Relaxed structures: PbSnTe3

Films of PbSnTe3 with (11-20) faces were cut to different thicknesses. Each has the bulk's composition, and bare surfaces. The in-plane lattice was held at the bulk's, and all atoms relaxed.

The (11-20) surface of PbSnTe3 (R3m), 4.3 Å film, relaxed in PBE (GPAW):
10
Lattice="10.547 0.0375 0 -1.8162 7.3039 0 0 0 15.1674" pbc="T T F"
Te 5.497 4.462 6.162
Te 3.369 2.367 6.306
Te -0.892 4.308 6.361
Pb 8.214 0.198 6.775
Sn 0.366 7 7.109
Sn 1.274 3.348 8.059
Pb 7.306 3.85 8.392
Te 0.016 0.656 8.806
Te 2.461 6.019 8.861
Te 6.405 0.81 9.005

The (11-20) surface of PbSnTe3 (R3m), 6.5 Å film, relaxed in PBE (GPAW):
15
Lattice="10.547 0.0375 0 -1.8162 7.3039 0 0 0 17.3348" pbc="T T F"
Te 5.846 4.547 6.087
Te 3.268 3.565 6.174
Sn -0.212 6.281 6.449
Pb 8.124 0.277 6.538
Te -0.376 3.393 6.539
Te 10.35 0.049 8.667
Te 6.279 1.2 8.667
Sn 1.773 3.641 8.667
Pb 7.704 3.904 8.667
Te 1.71 6.471 8.667
Pb 8.124 0.277 10.797
Te -0.376 3.393 10.796
Sn -0.212 6.281 10.886
Te 3.268 3.565 11.161
Te 5.846 4.547 11.248

The (11-20) surface of PbSnTe3 (R3m), 8.7 Å film, relaxed in PBE (GPAW):
20
Lattice="10.547 0.0375 0 -1.8162 7.3039 0 0 0 19.5021" pbc="T T F"
Te 3.357 2.186 6.188
Te -0.753 3.781 6.21
Pb 8.771 0.908 6.493
Te 4.27 4.876 6.803
Sn 0.561 6.613 6.773
Sn 1.246 2.909 8.156
Pb 7.154 4.455 8.345
Te 6.646 1.466 8.46
Te 0.257 0.053 8.645
Te 2.507 5.769 8.791
Te 3.415 2.117 10.711
Te -0.651 3.705 10.857
Te 5.738 5.118 11.042
Pb 8.062 0.803 11.158
Sn 0.338 6.561 11.346
Te 5.178 1.224 12.699
Sn 1.469 2.961 12.729
Pb 7.863 4.56 13.009
Te 0.155 0.13 13.292
Te 2.449 5.838 13.314
